Relaxed structures: AlB3N3As

In AlB3N3As, every B atom was replaced by P or In. Each began in the structure of AlB3N3As, and the atoms and the lattice relaxed within its symmetry.

AlB3N3As (Pm), relaxed in r2SCAN+rVV10 (VASP):
{"group": "Pm", "cell": {"a": 5.015, "b": 2.69, "c": 6.075, "beta": 103.23}, "sites": [["Al", "1a", 0.0497, 0, 0.0288], ["As", "1a", 0.8382, 0, 0.6276], ["B", "1a", 0.4264, 0, 0.5438], ["B", "1b", 0.5737, 0.5, 0.1065], ["B", "1b", 0.992, 0.5, 0.4257], ["N", "1a", 0.4354, 0, 0.0825], ["N", "1b", 0.2984, 0.5, 0.5143], ["N", "1b", 0.8861, 0.5, 0.1708]]}

AlB3N3As (Pm), relaxed in rev-vdW-DF2 (VASP):
{"group": "Pm", "cell": {"a": 5.043, "b": 2.702, "c": 6.087, "beta": 103.13}, "sites": [["Al", "1a", 0.0526, 0, 0.0295], ["As", "1a", 0.8359, 0, 0.6271], ["B", "1a", 0.4236, 0, 0.5434], ["B", "1b", 0.5752, 0.5, 0.1067], ["B", "1b", 0.9916, 0.5, 0.4248], ["N", "1a", 0.4381, 0, 0.0831], ["N", "1b", 0.2965, 0.5, 0.5143], ["N", "1b", 0.8866, 0.5, 0.1711]]}

AlIn3N3As (Pm), relaxed in r2SCAN+rVV10 (VASP):
{"group": "Pm", "cell": {"a": 5.85, "b": 3.504, "c": 6.469, "beta": 93.47}, "sites": [["Al", "1a", 0.9718, 0, 0.0228], ["As", "1a", 0.1327, 0, 0.6881], ["In", "1a", 0.5662, 0, 0.6486], ["In", "1b", 0.4835, 0.5, 0.133], ["In", "1b", 0.9845, 0.5, 0.4336], ["N", "1a", 0.6491, 0, 0.9954], ["N", "1b", 0.0935, 0.5, 0.1215], ["N", "1b", 0.6186, 0.5, 0.457]]}

AlIn3N3As (Pm), relaxed in rev-vdW-DF2 (VASP):
{"group": "Pm", "cell": {"a": 5.916, "b": 3.503, "c": 6.537, "beta": 93.45}, "sites": [["Al", "1a", 0.9702, 0, 0.0239], ["As", "1a", 0.1344, 0, 0.6898], ["In", "1a", 0.567, 0, 0.6488], ["In", "1b", 0.4831, 0.5, 0.1333], ["In", "1b", 0.9832, 0.5, 0.4321], ["N", "1a", 0.6492, 0, 0.9948], ["N", "1b", 0.0932, 0.5, 0.1211], ["N", "1b", 0.6197, 0.5, 0.4562]]}
